Relaxed structures: WPt14Pd

In WPt14Pd, one Pt atom in 28 (site 1 of 5) was replaced by Ni, Ag or Ir. All runs used one cell of 32 atoms, in which the atoms and the lattice relaxed.

Ni substituting for Pt (site 1 of 5) in WPt14Pd (P4/mmm), 1 in 28, spin-polarized, relaxed in r2SCAN:
{"group": "I4/mmm", "cell": {"a": 7.875, "c": 15.622}, "sites": [["Ni", "2a", 0, 0, 0], ["Pd", "4d", 0, 0.5, 0.25], ["Pt", "2b", 0, 0, 0.5], ["Pt", "4c", 0, 0.5, 0], ["Pt", "8f", 0.25, 0.25, 0.25], ["Pt", "8h", 0.2439, 0.2439, 0], ["Pt", "16n", 0, 0.2446, 0.1274], ["Pt", "16n", 0, 0.2472, 0.3733], ["W", "4e", 0, 0, 0.25]]}

Ni substituting for Pt (site 1 of 5) in WPt14Pd (P4/mmm), 1 in 28, spin-polarized, relaxed in PBEsol:
{"group": "I4/mmm", "cell": {"a": 7.819, "c": 15.562}, "sites": [["Ni", "2a", 0, 0, 0], ["Pd", "4d", 0, 0.5, 0.25], ["Pt", "2b", 0, 0, 0.5], ["Pt", "4c", 0, 0.5, 0], ["Pt", "8f", 0.25, 0.25, 0.25], ["Pt", "8h", 0.2465, 0.2465, 0], ["Pt", "16n", 0, 0.2444, 0.1263], ["Pt", "16n", 0, 0.2479, 0.373], ["W", "4e", 0, 0, 0.25]]}

Ag substituting for Pt (site 1 of 5) in WPt14Pd (P4/mmm), 1 in 28, relaxed in r2SCAN:
{"group": "I4/mmm", "cell": {"a": 7.895, "c": 15.692}, "sites": [["Ag", "2a", 0, 0, 0], ["Pd", "4d", 0, 0.5, 0.25], ["Pt", "2b", 0, 0, 0.5], ["Pt", "4c", 0, 0.5, 0], ["Pt", "8f", 0.25, 0.25, 0.25], ["Pt", "8h", 0.248, 0.248, 0.5], ["Pt", "16n", 0, 0.2469, 0.3719], ["Pt", "16n", 0, 0.2477, 0.1283], ["W", "4e", 0, 0, 0.2482]]}

Ag substituting for Pt (site 1 of 5) in WPt14Pd (P4/mmm), 1 in 28, relaxed in PBEsol:
{"group": "I4/mmm", "cell": {"a": 7.843, "c": 15.626}, "sites": [["Ag", "2a", 0, 0, 0], ["Pd", "4d", 0, 0.5, 0.25], ["Pt", "2b", 0, 0, 0.5], ["Pt", "4c", 0, 0.5, 0], ["Pt", "8f", 0.25, 0.25, 0.25], ["Pt", "8h", 0.2483, 0.2483, 0.5], ["Pt", "16n", 0, 0.2473, 0.3723], ["Pt", "16n", 0, 0.248, 0.128], ["W", "4e", 0, 0, 0.2485]]}

Ir substituting for Pt (site 1 of 5) in WPt14Pd (P4/mmm), 1 in 28, relaxed in r2SCAN:
{"group": "I4/mmm", "cell": {"a": 7.886, "c": 15.653}, "sites": [["Ir", "2a", 0, 0, 0], ["Pd", "4d", 0, 0.5, 0.25], ["Pt", "2b", 0, 0, 0.5], ["Pt", "4c", 0, 0.5, 0], ["Pt", "8f", 0.25, 0.25, 0.25], ["Pt", "8h", 0.2479, 0.2479, 0], ["Pt", "16n", 0, 0.2455, 0.1273], ["Pt", "16n", 0, 0.2468, 0.3721], ["W", "4e", 0, 0, 0.2514]]}

Ir substituting for Pt (site 1 of 5) in WPt14Pd (P4/mmm), 1 in 28, relaxed in PBEsol:
{"group": "I4/mmm", "cell": {"a": 7.836, "c": 15.593}, "sites": [["Ir", "2a", 0, 0, 0], ["Pd", "4d", 0, 0.5, 0.25], ["Pt", "2b", 0, 0, 0.5], ["Pt", "4c", 0, 0.5, 0], ["Pt", "8f", 0.25, 0.25, 0.25], ["Pt", "8h", 0.2483, 0.2483, 0], ["Pt", "16n", 0, 0.2459, 0.1269], ["Pt", "16n", 0, 0.2472, 0.3725], ["W", "4e", 0, 0, 0.2512]]}
